Relaxed structures: InGa3Se4

One point defect at a time was put into InGa3Se4: Ga vacancy (site 2 of 3); In vacancy. The perfect cell has 32 atoms. Its lattice was held, and the atoms relaxed.

A neutral Ga vacancy (site 2 of 3) in InGa3Se4 (P21/m), 32-atom cell, spin-polarized, relaxed in PBE+D3(BJ):
31
Lattice="0 -7.6554 0 6.6481 -3.8277 -0.0037 -0.0094 -3.8277 16.1664" pbc="T T T"
Se 3.523 -6.698 1.284
Se 3.935 -2.871 1.512
Se 0.029 -4.437 2.458
Se 0.029 -1.304 2.458
In 2.653 -8.592 2.755
In 2.653 -4.805 2.755
Ga 5.882 -10.526 3.027
Ga 6.409 -6.698 4.666
Ga 2.955 -8.618 5.347
Ga 2.955 -4.779 5.347
Ga 6.212 -10.526 5.48
Se 4.307 -6.698 6.145
Se 0.699 -8.709 6.365
Se 0.699 -4.688 6.365
Se 3.982 -10.526 6.59
Se 2.744 -8.609 9.58
Se 2.744 -4.788 9.58
Se 6.142 -10.526 9.676
Se 6.149 -6.698 9.662
Ga 3.874 -10.526 10.695
Ga 3.888 -6.698 10.687
Ga 0.582 -8.614 10.869
Ga 0.582 -4.782 10.869
In 3.84 -10.526 13.298
In 3.847 -6.698 13.284
Ga 0.581 -8.607 13.353
Ga 0.581 -4.79 13.353
Se 6.18 -14.354 14.522
Se 6.174 -10.526 14.533
Se 2.666 -12.448 14.65
Se 2.666 -8.604 14.65

A neutral In vacancy in InGa3Se4 (P21/m), 32-atom cell, spin-polarized, relaxed in PBE+D3(BJ):
31
Lattice="0 -7.6554 0 6.6481 -3.8277 -0.0037 -0.0094 -3.8277 16.1664" pbc="T T T"
Se 4.275 -6.664 1.501
Se 4.275 -2.905 1.501
Se 0.63 -0.957 1.608
In 3.03 -8.612 2.658
Se 1.329 -4.785 2.719
Ga 6.249 -10.549 2.842
Ga 6.249 -6.676 2.842
Ga 2.134 -4.785 5.099
Ga 2.505 -8.612 5.216
Ga 5.811 -10.615 5.259
Ga 5.811 -6.609 5.259
Se 3.495 -10.669 6.224
Se 3.495 -6.556 6.224
Se 0.347 -8.612 6.491
Se 0.083 -4.785 6.484
Se 2.762 -8.612 9.592
Se 2.759 -4.785 9.607
Se 6.153 -10.528 9.72
Se 6.153 -6.696 9.72
Ga 3.882 -10.523 10.73
Ga 3.882 -6.701 10.73
Ga 0.611 -8.612 10.9
Ga 0.608 -4.785 10.905
In 3.872 -10.515 13.335
In 3.872 -6.709 13.335
Ga 0.64 -8.612 13.382
Ga 0.64 -4.785 13.385
Se 6.22 -14.354 14.536
Se 6.22 -10.526 14.536
Se 2.718 -12.44 14.696
Se 2.703 -8.612 14.721
